Relaxed structures: PbO2

In PbO2, a fraction x of the Pb atoms was replaced by Ge. Every composition used one cell of 12 atoms with 4 of these sites, and the atoms and the lattice relaxed.

PbO2 (P42/mnm), relaxed in PBEsol (VASP):
{"group": "P4_2/mnm", "cell": {"a": 5.0, "c": 3.413}, "sites": [["O", "4f", 0.1924, 0.8076, 0.5], ["Pb", "2a", 0, 0, 0]]}

PbO2 (P42/mnm), relaxed in PBE (GPAW):
{"group": "P4_2/mnm", "cell": {"a": 5.064, "c": 3.429}, "sites": [["O", "4f", 0.1921, 0.8079, 0.5], ["Pb", "2a", 0, 0, 0]]}

Pb3GeO8 (Immm), relaxed in PBE (GPAW):
{"group": "Immm", "cell": {"a": 6.586, "b": 6.975, "c": 6.984}, "sites": [["Ge", "2a", 0, 0, 0], ["O", "4g", 0, 0.2934, 0], ["O", "4h", 0, 0.197, 0.5], ["O", "8m", 0.2222, 0, 0.1813], ["Pb", "2b", 0, 0.5, 0.5], ["Pb", "4f", 0.2493, 0.5, 0]]}

PbGeO4 (I41md), unstable to distortion according to a learned potential, relaxed in PBEsol (VASP):
{"group": "I4_1md", "cell": {"a": 6.704, "c": 6.293}, "sites": [["Ge", "4a", 0, 0, 0.7483], ["O", "8b", 0, 0.1856, 0.5281], ["O", "8b", 0, 0.1931, 0.9732], ["Pb", "4a", 0, 0, 0.2491]]}

PbGeO4 (I41md), unstable to distortion according to a learned potential, relaxed in PBE (GPAW):
{"group": "I4_1md", "cell": {"a": 6.802, "c": 6.326}, "sites": [["Ge", "4a", 0, 0, 0.7483], ["O", "8b", 0, 0.1855, 0.527], ["O", "8b", 0, 0.192, 0.974], ["Pb", "4a", 0, 0, 0.2496]]}

PbGe3O8 (Immm), relaxed in PBEsol (VASP):
{"group": "Immm", "cell": {"a": 6.043, "b": 6.4, "c": 6.566}, "sites": [["Ge", "2b", 0, 0.5, 0.5], ["Ge", "4f", 0.2473, 0, 0.5], ["O", "4i", 0, 0, 0.3207], ["O", "4j", 0, 0.5, 0.1862], ["O", "8n", 0.2243, 0.2979, 0.5], ["Pb", "2a", 0, 0, 0]]}

PbGe3O8 (Immm), relaxed in PBE (GPAW):
{"group": "Immm", "cell": {"a": 6.081, "b": 6.494, "c": 6.657}, "sites": [["Ge", "2b", 0, 0.5, 0.5], ["Ge", "4f", 0.2472, 0, 0.5], ["O", "4i", 0, 0, 0.3206], ["O", "4j", 0, 0.5, 0.1854], ["O", "8n", 0.2253, 0.2988, 0.5], ["Pb", "2a", 0, 0, 0]]}

GeO2 (P42/mnm), relaxed in PBEsol (VASP):
{"group": "P4_2/mnm", "cell": {"a": 4.426, "c": 2.887}, "sites": [["Ge", "2a", 0, 0, 0], ["O", "4f", 0.1938, 0.8062, 0.5]]}
